Relaxed structures: LaBiAl2O6

In LaBiAl2O6, every Al atom was replaced by Sc, Ga or Lu. Each began in the structure of LaBiAl2O6, and the atoms and the lattice relaxed within its symmetry.

LaBiGa2O6 (P-3m1), held on the lattice of LaBiAl2O6, relaxed in PBE (VASP):
{"group": "P-3m1", "cell": {"a": 3.656, "c": 11.658}, "sites": [["Bi", "1a", 0, 0, 0], ["Ga", "2d", "1/3", "2/3", 0.2499], ["La", "1b", 0, 0, 0.5], ["O", "2c", 0, 0, 0.2506], ["O", "2d", "1/3", "2/3", 0.0906], ["O", "2d", "1/3", "2/3", 0.4092]]}
